Relaxed structures: InGa2Al2P5

One point defect at a time was put into InGa2Al2P5: P vacancy (next to 1 Al, 1 Ga and 2 In); P vacancy (next to 1 Al, 2 Ga and 1 In); Ga vacancy (site 1 of 2). The perfect cell has 30 atoms. Its lattice was held, and the atoms relaxed.

InGa2Al2P5 (Cm), relaxed in PBEsol:
{"group": "Cm", "cell": {"a": 12.96, "b": 3.912, "c": 9.597, "beta": 119.36}, "sites": [["Al", "2a", 0.1038, 0.5, 0.4037], ["Al", "2a", 0.4964, 0.5, 0.9966], ["Ga", "2a", 0.1972, 0, 0.7907], ["Ga", "2a", 0.4037, 0, 0.6092], ["In", "2a", 0.2991, 0.5, 0.199], ["P", "2a", 0.0025, 0, 0.7536], ["P", "2a", 0.0874, 0.5, 0.1468], ["P", "2a", 0.203, 0, 0.5479], ["P", "2a", 0.2957, 0.5, 0.9329], ["P", "2a", 0.4113, 0, 0.3696]]}

A neutral P vacancy (next to 1 Al, 1 Ga and 2 In) in InGa2Al2P5 (Cm), 30-atom cell, spin-polarized, relaxed in r2SCAN:
29
Lattice="-6.4985 -5.881 -0.0035 -6.4985 5.881 -0.0035 4.7216 0 -8.3837" pbc="T T T"
P -1.309 -3.948 -7.155
P -1.373 0 -7.152
P -1.309 3.948 -7.155
In 1.173 0 -6.678
In -5.294 -1.508 -6.639
In -5.294 1.508 -6.639
P -4.72 -3.75 -5.355
P -4.72 3.75 -5.355
Al -2.38 -3.924 -5.042
Al -2.38 3.924 -5.042
Al -2.129 0 -4.944
P -1.76 -1.988 -3.773
P -8.228 0 -3.845
P -1.76 1.988 -3.773
Ga -5.846 0 -3.372
Ga -5.884 -3.909 -3.305
Ga -5.884 3.909 -3.305
P -5.324 -1.954 -2.071
P -11.796 0 -2.1
P -5.324 1.954 -2.071
Ga -9.405 0 -1.781
Ga -2.982 -1.979 -1.711
Ga -2.982 1.979 -1.711
P -2.37 0 -0.555
P -8.839 -1.946 -0.539
P -8.839 1.946 -0.539
Al -6.533 -1.99 -0.029
Al -0.058 0 -0.044
Al -6.533 1.99 -0.029

A neutral P vacancy (next to 1 Al, 1 Ga and 2 In) in InGa2Al2P5 (Cm), 30-atom cell, spin-polarized, relaxed in PBEsol:
29
Lattice="-6.4801 -5.868 -0.0027 -6.4801 5.868 -0.0027 4.7094 0 -8.3617" pbc="T T T"
P -1.293 -3.935 -7.14
P -1.394 0 -7.091
P -1.293 3.935 -7.14
In 1.144 0 -6.654
In -5.272 -1.513 -6.62
In -5.272 1.513 -6.62
P -4.705 -3.745 -5.344
P -4.705 3.745 -5.344
Al -2.364 -3.915 -5.025
Al -2.364 3.915 -5.025
Al -2.324 0 -4.91
P -1.76 -1.978 -3.76
P -8.148 0 -3.847
P -1.76 1.978 -3.76
Ga -5.757 0 -3.381
Ga -5.876 -3.91 -3.303
Ga -5.876 3.91 -3.303
P -5.301 -1.955 -2.077
P -11.743 0 -2.101
P -5.301 1.955 -2.077
Ga -9.351 0 -1.786
Ga -2.966 -1.98 -1.705
Ga -2.966 1.98 -1.705
P -8.81 -1.936 -0.53
P -2.37 0 -0.545
P -8.81 1.936 -0.53
Al -6.505 -1.966 -0.024
Al -0.052 0 -0.049
Al -6.505 1.966 -0.024

A neutral P vacancy (next to 1 Al, 2 Ga and 1 In) in InGa2Al2P5 (Cm), 30-atom cell, spin-polarized, relaxed in r2SCAN:
29
Lattice="-6.4985 -5.881 -0.0035 -6.4985 5.881 -0.0035 4.7216 0 -8.3837" pbc="T T T"
Al -8.153 0 -8.308
In 1.461 0 -7.402
P -1.195 0 -7.181
P -1.372 -3.887 -7.11
P -1.372 3.887 -7.11
In -5.325 -1.981 -6.657
In -5.325 1.981 -6.657
P -4.713 -4.071 -5.408
P -4.713 4.071 -5.408
P -4.645 0 -5.272
Al -2.277 0 -5.009
Al -2.414 -3.903 -4.947
Al -2.414 3.903 -4.947
P -8.24 0 -3.783
P -1.778 -1.934 -3.701
P -1.778 1.934 -3.701
Ga -5.921 -3.943 -3.358
Ga -5.921 3.943 -3.358
Ga -5.896 0 -3.267
P -5.31 -1.982 -2.078
P 1.131 0 -2.057
P -5.31 1.982 -2.078
Ga -9.473 0 -1.746
Ga -2.972 -1.955 -1.582
Ga -2.972 1.955 -1.582
P -8.857 -1.919 -0.517
P -8.857 1.919 -0.517
Al -6.541 -1.927 -0.038
Al -6.541 1.927 -0.038

A neutral P vacancy (next to 1 Al, 2 Ga and 1 In) in InGa2Al2P5 (Cm), 30-atom cell, spin-polarized, relaxed in PBEsol:
29
Lattice="-6.4801 -5.868 -0.0027 -6.4801 5.868 -0.0027 4.7094 0 -8.3617" pbc="T T T"
Al -8.2 0 -8.29
In 1.483 0 -7.398
P -1.16 0 -7.164
P -1.369 -3.878 -7.088
P -1.369 3.878 -7.088
In -5.315 -1.975 -6.639
In -5.315 1.975 -6.639
P -4.706 -4.075 -5.407
P -4.706 4.075 -5.407
P -4.628 0 -5.259
Al -2.258 0 -5.001
Al -2.41 -3.89 -4.93
Al -2.41 3.89 -4.93
P -8.218 0 -3.768
P -1.771 -1.927 -3.682
P -1.771 1.927 -3.682
Ga -5.901 -3.938 -3.352
Ga -5.901 3.938 -3.352
Ga -5.878 0 -3.254
P -5.284 -1.98 -2.076
P -5.284 1.98 -2.076
P 1.117 0 -2.047
Ga -9.457 0 -1.738
Ga -2.952 -1.936 -1.566
Ga -2.952 1.936 -1.566
P -8.834 -1.915 -0.511
P -8.834 1.915 -0.511
Al -6.516 -1.923 -0.037
Al -6.516 1.923 -0.037

A neutral Ga vacancy (site 1 of 2) in InGa2Al2P5 (Cm), 30-atom cell, relaxed in r2SCAN:
29
Lattice="-6.4985 -5.881 -0.0035 -6.4985 5.881 -0.0035 4.7216 0 -8.3837" pbc="T T T"
P -1.347 3.921 -7.172
P -1.349 -3.924 -7.138
P -1.349 0.003 -7.138
In 1.182 0.004 -6.782
In -5.317 1.956 -6.786
In -5.338 -1.96 -6.708
P -4.662 -3.927 -5.278
P -4.662 0.006 -5.278
P -4.673 3.921 -5.317
Al -2.328 3.921 -5.011
Al -2.316 -3.891 -4.948
Al -2.316 -0.03 -4.948
P -8.212 -0.014 -3.794
P -1.714 1.975 -3.79
P -1.732 -1.96 -3.704
Ga -5.931 3.921 -3.307
Ga -5.871 -3.891 -3.245
Ga -5.871 -0.03 -3.245
P -11.802 -0.01 -2.079
P -5.304 1.97 -2.075
P -5.254 -1.96 -2.009
Ga -9.445 0.01 -1.764
Ga -2.947 1.95 -1.761
P -8.847 -1.96 -0.555
P -2.367 -0.019 -0.639
P -8.865 1.979 -0.642
Al -0.074 -0.006 -0.052
Al -6.572 1.967 -0.055
Al -6.526 -1.96 -0.022

A neutral Ga vacancy (site 1 of 2) in InGa2Al2P5 (Cm), 30-atom cell, relaxed in PBEsol:
29
Lattice="-6.4801 -5.868 -0.0027 -6.4801 5.868 -0.0027 4.7094 0 -8.3617" pbc="T T T"
P -1.342 3.912 -7.152
P -1.348 -3.918 -7.118
P -1.348 0.006 -7.118
In 1.185 0.006 -6.794
In -5.295 1.95 -6.797
In -5.315 -1.956 -6.689
P -4.642 -3.928 -5.268
P -4.642 0.016 -5.268
P -4.68 3.912 -5.31
Al -2.331 3.912 -4.994
Al -2.295 -3.87 -4.917
Al -2.295 -0.042 -4.917
P -8.179 -0.018 -3.77
P -1.698 1.974 -3.768
P -1.776 -1.956 -3.597
Ga -5.935 3.912 -3.299
Ga -5.839 -3.874 -3.227
Ga -5.839 -0.038 -3.227
P -11.769 -0.012 -2.07
P -5.289 1.968 -2.067
P -5.14 -1.956 -1.988
Ga -9.412 0.022 -1.742
Ga -2.932 1.934 -1.739
P -2.398 -0.105 -0.698
P -8.878 2.061 -0.701
P -8.815 -1.956 -0.553
Al -0.103 -0.01 -0.057
Al -6.583 1.966 -0.059
Al -6.489 -1.956 -0.036
